Ta2Co3Al3 (P4mm)

Ta2Co3Al3 was built from Ti2Co3Al3 (P4mm; itself made from TiAl3 by substitution) by replacing Ti by Ta.

Structure relaxed by r2SCAN in the program VASP. Also run on that structure: the hybrid HSE06 (VASP). Relaxed separately: PBEsol (VASP) and the machine-learned potential MACE-MPA-0.

Computing times, on virtual CPUs of a shared AMD EPYC server
Method | k-points | One run
r2SCAN (VASP) | 9×9×5 | not given
r2SCAN (GPAW) | 9×9×5 | 1.9 min on 8 CPUs
PBEsol (VASP) | 9×9×5 | not given
revTPSS (VASP) | 9×9×5 | not given
HSE06 (VASP) | 8×8×4 | not given
MACE-MPA-0 | n/a | under 1 s on 1 CPU
PBEsol+DMFT (w2dynamics) | 12×12×6 | not given
One run is the wall time to compute the 8-atom cell from scratch, at fixed geometry with those k-points, plus any analysis of its bands, orbitals and charges, which differs between methods. HSE06 (VASP) takes its exact exchange from every second k-point along each axis. DMFT's k-points and times are for primitive cells, which can have fewer atoms, and one run covers its bands and all the iterations of its loop.

The properties listed below are for a state with no moment on Co. HSE06 tends to make a metal's bands too wide and its moments too large, so a GGA is often nearer to measurement. The density of states is a broadened average over interpolated bands, and can be 20% or more from the value at the Fermi level itself.

Property | Method and value
Formation energy (eV/atom) | r2SCAN gives −0.194, PBEsol gives −0.271, MACE-MPA-0 gives −0.264
Volume per atom (Å³) | r2SCAN gives 13.60, PBEsol gives 13.49, MACE-MPA-0 gives 13.89
Bulk modulus (GPa) | MACE-MPA-0 gives 162
Density of states at E_F (states/eV per atom) | r2SCAN gives 0.65, HSE06 gives 0.35, PBEsol gives 0.67

It has no band gap in r2SCAN, and the states at the Fermi level are mainly Co d and Ta d. It has none in HSE06 either. Dynamical mean-field theory (PBEsol+DMFT in w2dynamics; U = 7.3 eV and J = 0.88 eV on Co d) describes the paramagnet at 600 K. Such results depend on U and J. The paramagnet is a Fermi liquid. It has a mass enhancement of 1.3 and no large unscreened d moment.

At 0 K, MACE-MPA-0 finds no imaginary vibration in a supercell of 32 atoms.

The crystal is tetragonal (P4mm). Its primitive cell in fractional coordinates:
a, b, c = 3.808, 3.808, 7.502 Å; α, β, γ = 90°, 90°, 90°
Al 0.5 0 0.2646
Al 0 0.5 0.2646
Al 0.5 0.5 0.9514
Ta 0 0 0.9964
Ta 0 0 0.5307
Co 0.5 0 0.74
Co 0 0.5 0.74
Co 0.5 0.5 0.5123